Hexagonal Nb4C2SnS from first principles

This crystal was built from Nb4B2SnS (P-6m2) by replacing B by C.

How was it computed?
The geometry is from r2SCAN (our DFT code, 500 eV cutoff) under symmetry constraints. Values from the hybrid HSE06 (our DFT code) follow a separate relaxation.

Computing times, on virtual CPUs of a shared AMD EPYC server
Method | k-points | One run
r2SCAN (our DFT code) | 12×12×3 | 56 s on 1 CPU
TM (VASP) | 12×12×3 | not given
MS2 (VASP) | 12×12×3 | not given
HSE06 (our DFT code) | 10×10×3 | 47 s on 4 CPUs
HSE12+SOC (our DFT code) | 10×10×3 | 2.2 min on 16 CPUs
One run is the wall time to compute the 8-atom cell from scratch, at fixed geometry with those k-points, plus any analysis of its bands, orbitals and charges, which differs between methods.

The formation energy's elemental references include diamond-cubic C and the S8 molecule. The resistivity is only the part that phonons cause in a perfect, ordered crystal, by the Boltzmann equation with harmonic phonons and no thermal expansion. In tests, half of 74 compounds measured 1.1 to 2 times r2SCAN's value, or 1.2 to 2.1 times PBEsol's, in part from their defects. A quarter measured more, carbides often several times as much, and a few about a third less than was computed. The mean over directions is the inverse of the mean conductivity, and is near a polycrystal's value. HSE06 tends to make a metal's bands too wide and its moments too large, so a GGA is often nearer to measurement.

Where are the atoms?
data_Nb4C2SnS
_symmetry_space_group_name_H-M 'P-6m2'
_symmetry_Int_Tables_number 187
_cell_length_a 3.299
_cell_length_b 3.299
_cell_length_c 12.637
_cell_angle_alpha 90
_cell_angle_beta 90
_cell_angle_gamma 120
loop_
_atom_site_label
_atom_site_fract_x
_atom_site_fract_y
_atom_site_fract_z
C1 0.3333 0.6667 0.2696
S1 0 0 0.5
Nb1 0.6667 0.3333 0.3594
Nb2 0 0 0.1843
Sn1 0.6667 0.3333 0

What is known of its stability?
At 0 K, r2SCAN finds no imaginary vibration in a supercell of 400 atoms.

What does the calculation predict?
Property | Method and value
Formation energy (eV/atom) | r2SCAN gives −0.756, HSE06 gives −0.773
Volume per atom (Å³) | r2SCAN gives 14.89, HSE06 gives 14.61
Resistivity from phonons at 300 K (mean over directions), in μΩ cm | r2SCAN gives 24.8

It has no band gap in r2SCAN, and the states at the Fermi level are mainly Nb d. It has none in HSE06 or HSE12+SOC either.